Cubic SrLaAgIn from first principles

SrLaAgIn was modelled from SrLaAgSn (F-43m) by replacing Sn by In.

How was it computed?
Our DFT code relaxed the cell in r2SCAN, with our DFT code's soft PAW datasets, plane waves to 500 eV, Gaussian smearing of 0.1 eV. A copy was also relaxed with the hybrid HSE06 (our DFT code).

Computing times, on virtual CPUs of a shared AMD EPYC server
Method | k-points | One run
r2SCAN (our DFT code) | 9×9×9 | 31 s on 1 CPU
r2SCAN-L (VASP) | 9×9×9 | not given
LAK (VASP) | 9×9×9 | not given
HSE06 (our DFT code) | 7×7×7 | 41 s on 4 CPUs
One run is the wall time to compute the 4-atom cell from scratch, at fixed geometry with those k-points, plus any analysis of its bands, orbitals and charges, which differs between methods.

The plasma energy is the unscreened one, from the bands' slopes on the Fermi surface, which was sampled on a fine grid of its own, and not on the k-mesh. It is not the plasmon's energy, which is shifted by transitions between bands. Among metals that have been measured, Drude fits to optical data mostly come within 10% of such values for simple and noble metals. They are up to about 40% lower for transition metals and their compounds, and lower still for strongly correlated ones. The resistivity is only the part that phonons cause in a perfect, ordered crystal, by the Boltzmann equation with harmonic phonons and no thermal expansion. In tests, half of 74 compounds measured 1.1 to 2 times r2SCAN's value, or 1.2 to 2.1 times PBEsol's, in part from their defects. A quarter measured more, carbides often several times as much, and a few about a third less than was computed. HSE06 tends to make a metal's bands too wide and its moments too large, so a GGA is often nearer to measurement.

Where are the atoms?
The crystal is cubic, F-43m (No. 216), with a = 7.867 Å. Its sites are Sr 4a (0, 0, 0); Ag 4c (1/4, 1/4, 1/4); In 4d (1/4, 1/4, 3/4); La 4b (0, 0, 1/2).

What does the calculation predict?
Property | r2SCAN | HSE06
Formation energy (eV/atom) | −0.425 | −0.400
Volume per atom (Å³) | 30.43 | 30.89
Resistivity from phonons at 300 K (mean over directions), in μΩ cm | 49.2 | n/a
Drude plasma energy (mean over directions), in eV | 3.99 | n/a

It has no band gap in r2SCAN, and the states at the Fermi level are mainly In p and La d. It has none in HSE06 either.

What is known of its stability?
At 0 K, r2SCAN finds no imaginary vibration in a supercell of 32 atoms.